MgHg7S5Se3 (P3m1)

MgHg7S5Se3 was modelled from MgZn7S5Se3 (P3m1; itself made from ZnS by substitution) by replacing Zn by Hg.

How was it computed?
We optimised the atoms and lattice with plane-wave r2SCAN in VASP, keeping the symmetry. We then ran the hybrid HSE06 (VASP) on the result. For comparison we relaxed it with PBEsol (VASP).

Computing times, on virtual CPUs of a shared Intel Xeon server
Method | k-points | One run
r2SCAN (VASP) | 7×7×1 | not given
r2SCAN (GPAW) | 7×7×1 | 2.8 min on 8 CPUs
PBEsol (VASP) | 7×7×1 | not given
TASK (VASP) | 7×7×1 | not given
HSE06 (VASP) | 8×8×1 | not given
One run is the wall time to compute the 16-atom cell from scratch, at fixed geometry with those k-points, plus any analysis of its bands, orbitals and charges, which differs between methods. HSE06 (VASP) takes its exact exchange from every second k-point along each axis.

Spin-orbit coupling is left out of the properties listed below, though the crystal holds Hg. The formation energy's elemental references include the S8 molecule.

Where are the atoms?
The crystal is trigonal (P3m1). Its primitive cell in POSCAR format:
MgHg7S5Se3
1.0
4.245 0 0
-2.1225 3.6763 0
0 0 27.6739
Mg S Hg Se
1 5 7 3
Direct
0 0 0.002
0.3333 0.6667 0.2128
0.3333 0.6667 0.8468
0.3333 0.6667 0.4683
0.6667 0.3333 0.7239
0 0 0.0904
0.3333 0.6667 0.7538
0.3333 0.6667 0.1198
0.6667 0.3333 0.877
0.6667 0.3333 0.2421
0.3333 0.6667 0.3759
0 0 0.4981
0.6667 0.3333 0.6315
0 0 0.5948
0.6667 0.3333 0.9739
0.6667 0.3333 0.3392

Mg has 1 S at 2.45 and 3 Se at 2.57 Å.

What does the calculation predict?
Property | r2SCAN | HSE06 | PBEsol
Band gap (eV) | 0.00 | 0.23 | 0.00
Formation energy (eV/atom) | −0.365 | n/a | −0.311
Volume per atom (Å³) | 26.99 | n/a | 26.41

It has no band gap in r2SCAN. In GPAW, r2SCAN gives a formation energy of −0.415 eV/atom. mBJ in the program VASP has no result, as it failed a test of convergence.

What is known of its stability?
At 0 K, the machine-learned potential SevenNet-0 finds no imaginary vibration in a supercell of 64 atoms.